Relaxed structures: Mg3ZnIn2

One point defect at a time was put into Mg3ZnIn2: In vacancy; B interstitial; H interstitial. The perfect cell has 36 atoms. Its lattice was held, and the atoms relaxed.

Mg3ZnIn2 (P-62m), relaxed in r2SCAN:
{"group": "P-62m", "cell": {"a": 5.668, "c": 4.686}, "sites": [["In", "2c", "1/3", "2/3", 0], ["Mg", "3g", 0, 0.6812, 0.5], ["Zn", "1a", 0, 0, 0]]}

A neutral In vacancy in Mg3ZnIn2 (P-62m), 36-atom cell, relaxed in r2SCAN:
{"group": "P-6", "cell": {"a": 9.818, "c": 9.373}, "sites": [["In", "1b", 0, 0, 0.5], ["In", "1c", "1/3", "2/3", 0], ["In", "1d", "1/3", "2/3", 0.5], ["In", "1e", "2/3", "1/3", 0], ["In", "1f", "2/3", "1/3", 0.5], ["In", "3j", 0.0037, 0.3224, 0], ["In", "3k", 0.333, 0.0071, 0.5], ["Mg", "6l", 0.2133, 0.7755, 0.2519], ["Mg", "6l", 0.2203, 0.1212, 0.2404], ["Mg", "6l", 0.5455, 0.4418, 0.2497], ["Zn", "3j", 0.002, 0.6611, 0], ["Zn", "3k", 0.3293, 0.3282, 0.5]]}

A neutral In vacancy in Mg3ZnIn2 (P-62m), 36-atom cell, relaxed in PBE:
{"group": "P-6", "cell": {"a": 9.916, "c": 9.508}, "sites": [["In", "1b", 0, 0, 0.5], ["In", "1c", "1/3", "2/3", 0], ["In", "1d", "1/3", "2/3", 0.5], ["In", "1e", "2/3", "1/3", 0], ["In", "1f", "2/3", "1/3", 0.5], ["In", "3j", 0.0024, 0.3231, 0], ["In", "3k", 0.3325, 0.0072, 0.5], ["Mg", "6l", 0.2135, 0.7757, 0.2517], ["Mg", "6l", 0.2179, 0.1204, 0.2388], ["Mg", "6l", 0.5443, 0.441, 0.2498], ["Zn", "3j", 0.002, 0.662, 0], ["Zn", "3k", 0.3295, 0.3284, 0.5]]}

A neutral B interstitial in Mg3ZnIn2 (P-62m), 36-atom cell, relaxed in r2SCAN:
37
Lattice="0 0 9.3726 -4.909 8.5026 0 -4.909 -8.5026 0" pbc="T T T"
In -6.641 -1.853 0.031
Zn -3.264 -1.895 0.036
In -4.988 1.009 0.031
In -6.476 3.824 0.012
Zn -3.306 3.798 0.006
In -4.913 6.531 0.012
B -4.815 -6.667 0.784
Mg -6.499 -5.695 2.24
Mg -9.73 0.053 2.338
Mg -8.184 2.732 2.338
Mg -1.731 -2.779 2.373
Mg -4.861 -2.733 2.399
Mg -3.336 -0.092 2.399
Mg -6.573 0.016 2.416
Mg -4.794 2.877 2.388
Mg -3.253 5.547 2.388
In -4.93 -4.703 4.683
In -6.591 -1.887 4.73
Zn -3.257 -1.899 4.719
Zn -8.165 0.935 4.686
In -4.934 0.983 4.73
In -1.664 0.953 4.683
Zn -3.193 3.733 4.691
In -6.577 3.783 4.693
In -4.928 6.638 4.693
Mg -4.859 -2.751 7.015
Mg -1.727 -2.782 7.029
Mg -3.32 -0.085 7.015
Mg -6.621 0.043 7.034
Mg -4.828 2.897 7.024
Mg -3.286 5.567 7.024
Mg -9.749 0.032 7.052
Mg -8.175 2.759 7.052
Mg -1.7 2.871 7.078
In -4.847 -4.48 9.332
In -1.817 0.769 9.332
Zn -8.046 0.867 9.337

A neutral B interstitial in Mg3ZnIn2 (P-62m), 36-atom cell, relaxed in PBE:
37
Lattice="0 0 9.5082 -4.9582 8.5879 0 -4.9582 -8.5879 0" pbc="T T T"
In -6.694 -1.869 0.03
Zn -3.301 -1.911 0.034
In -5.033 1.006 0.03
Zn -3.311 3.82 0.002
In -6.565 3.853 0.009
In -4.967 6.622 0.009
B -4.868 -6.732 0.897
Mg -6.565 -5.752 2.308
Mg -4.903 -2.767 2.417
Mg -1.751 -2.806 2.4
Mg -3.361 -0.096 2.417
Mg -9.824 0.043 2.397
Mg -6.642 0.018 2.445
Mg -8.254 2.761 2.397
Mg -4.834 2.903 2.409
Mg -3.279 5.598 2.409
In -4.972 -4.732 4.749
Zn -8.238 0.939 4.747
In -1.694 0.947 4.749
In -6.647 -1.905 4.802
Zn -3.301 -1.911 4.784
In -4.98 0.984 4.802
In -6.618 3.822 4.759
Zn -3.257 3.789 4.757
In -4.967 6.683 4.759
Mg -4.903 -2.778 7.129
Mg -1.744 -2.81 7.133
Mg -3.351 -0.091 7.129
Mg -9.847 0.035 7.123
Mg -6.7 0.052 7.144
Mg -8.259 2.785 7.123
Mg -4.876 2.928 7.137
Mg -1.726 2.905 7.138
Mg -3.321 5.621 7.137
In -4.919 -4.577 9.452
In -1.801 0.824 9.452
Zn -8.177 0.904 9.46

A neutral H interstitial in Mg3ZnIn2 (P-62m), 36-atom cell, relaxed in r2SCAN:
{"group": "P3m1", "cell": {"a": 9.818, "c": 9.373}, "sites": [["H", "1a", 0, 0, 0.8408], ["In", "6e", 0.0011, 0.3361, 0.4998], ["In", "6e", 0.3324, 0.0007, 0], ["Mg", "3d", 0.214, 0.107, 0.2543], ["Mg", "3d", 0.2163, 0.1081, 0.7457], ["Mg", "3d", 0.2271, 0.4541, 0.751], ["Mg", "3d", 0.2272, 0.4544, 0.2492], ["Mg", "3d", 0.5606, 0.1212, 0.7502], ["Mg", "3d", 0.5606, 0.1212, 0.2478], ["Zn", "1a", 0, 0, 0.0246], ["Zn", "1a", 0, 0, 0.4989], ["Zn", "1b", "1/3", "2/3", 0.0007], ["Zn", "1b", "1/3", "2/3", 0.4992], ["Zn", "1c", "2/3", "1/3", 0.4982], ["Zn", "1c", "2/3", "1/3", 0.9991]]}

A neutral H interstitial in Mg3ZnIn2 (P-62m), 36-atom cell, relaxed in PBE:
{"group": "P3m1", "cell": {"a": 9.916, "c": 9.508}, "sites": [["H", "1a", 0, 0, 0.8396], ["In", "6e", 0.0013, 0.3363, 0.4998], ["In", "6e", 0.3323, 0.0007, 0], ["Mg", "3d", 0.2138, 0.1069, 0.2546], ["Mg", "3d", 0.2166, 0.1083, 0.7455], ["Mg", "3d", 0.2272, 0.4545, 0.7509], ["Mg", "3d", 0.2275, 0.455, 0.2491], ["Mg", "3d", 0.5608, 0.1216, 0.248], ["Mg", "3d", 0.5608, 0.1216, 0.7503], ["Zn", "1a", 0, 0, 0.025], ["Zn", "1a", 0, 0, 0.4992], ["Zn", "1b", "1/3", "2/3", 0.0004], ["Zn", "1b", "1/3", "2/3", 0.4992], ["Zn", "1c", "2/3", "1/3", 0.4983], ["Zn", "1c", "2/3", "1/3", 0.9994]]}
